Relaxed structures: YSc2InN4

In YSc2InN4, one In atom in 4 was replaced by Si, Zn or Sn. All runs used one cell of 32 atoms, in which the atoms and the lattice relaxed.

Si substituting for In in YSc2InN4 (I-4m2), 1 in 4, relaxed in PBE (VASP):
32
Lattice="4.7074 4.6097 -0.0232 -4.7074 4.6097 0.0232 -0.0461 -4.6097 9.3643" pbc="T T T"
Y -4.689 4.609 0.042
N 0.022 2.301 0.131
N -2.282 4.609 0.113
N 0.022 6.918 0.131
Si -2.006 4.609 1.943
N 2.313 1.791 2.249
Sc -0.006 2.228 2.333
N -2.394 2.818 2.272
In 2.277 4.609 2.306
Sc -0.006 6.991 2.333
N -0.249 0 2.433
N -0.231 4.609 2.372
N -0.024 2.303 4.547
N -0.024 6.916 4.547
Y 2.33 2.241 4.626
Y -2.377 2.368 4.649
Sc 0.006 0 4.665
Sc -0.023 4.609 4.672
N 2.232 4.609 4.796
N 2.281 0 4.952
N -0.091 0 6.948
In -0.021 -2.308 6.995
Sc -2.379 0 6.973
Sc 2.367 0 7.015
In -0.021 2.307 6.995
N -0.018 4.609 6.978
N -2.382 2.276 7.147
N 2.326 2.333 7.123
Y 0.031 0 9.284
N 2.328 0 9.289
Sc -2.378 -2.285 9.374
Sc -2.378 2.285 9.374

Zn substituting for In in YSc2InN4 (I-4m2), 1 in 4, relaxed in PBE (VASP):
{"group": "I-42m", "cell": {"a": 6.584, "c": 18.686}, "sites": [["In", "2b", 0, 0, 0.5], ["In", "4d", 0, 0.5, 0.25], ["N", "4e", 0, 0, 0.1326], ["N", "4e", 0, 0, 0.3691], ["N", "8h", 0, 0.5, 0.1187], ["N", "8i", 0.2482, 0.2482, 0.0045], ["N", "8i", 0.25, 0.25, 0.2461], ["Sc", "4c", 0, 0.5, 0], ["Sc", "4e", 0, 0, 0.2505], ["Sc", "8i", 0.2476, 0.2476, 0.1234], ["Y", "8i", 0.2483, 0.2483, 0.8766], ["Zn", "2a", 0, 0, 0]]}

Sn substituting for In in YSc2InN4 (I-4m2), 1 in 4, relaxed in PBE (VASP):
{"group": "I-42m", "cell": {"a": 6.617, "c": 18.734}, "sites": [["In", "2b", 0, 0, 0.5], ["In", "4d", 0, 0.5, 0.25], ["N", "4e", 0, 0, 0.131], ["N", "4e", 0, 0, 0.3679], ["N", "8h", 0, 0.5, 0.1187], ["N", "8i", 0.246, 0.246, 0.004], ["N", "8i", 0.2499, 0.2499, 0.2457], ["Sc", "4c", 0, 0.5, 0], ["Sc", "4e", 0, 0, 0.2501], ["Sc", "8i", 0.2496, 0.2496, 0.6259], ["Sn", "2a", 0, 0, 0], ["Y", "8i", 0.2496, 0.2496, 0.3743]]}

Sn substituting for In in YSc2InN4 (I-4m2), 1 in 4, relaxed in r2SCAN (VASP):
{"group": "I-42m", "cell": {"a": 6.593, "c": 18.638}, "sites": [["In", "2b", 0, 0, 0.5], ["In", "4d", 0, 0.5, 0.25], ["N", "4e", 0, 0, 0.1301], ["N", "4e", 0, 0, 0.3687], ["N", "8h", 0, 0.5, 0.1194], ["N", "8i", 0.2454, 0.2454, 0.004], ["N", "8i", 0.2499, 0.2499, 0.2457], ["Sc", "4c", 0, 0.5, 0], ["Sc", "4e", 0, 0, 0.2502], ["Sc", "8i", 0.2497, 0.2497, 0.6258], ["Sn", "2a", 0, 0, 0], ["Y", "8i", 0.2496, 0.2496, 0.3743]]}
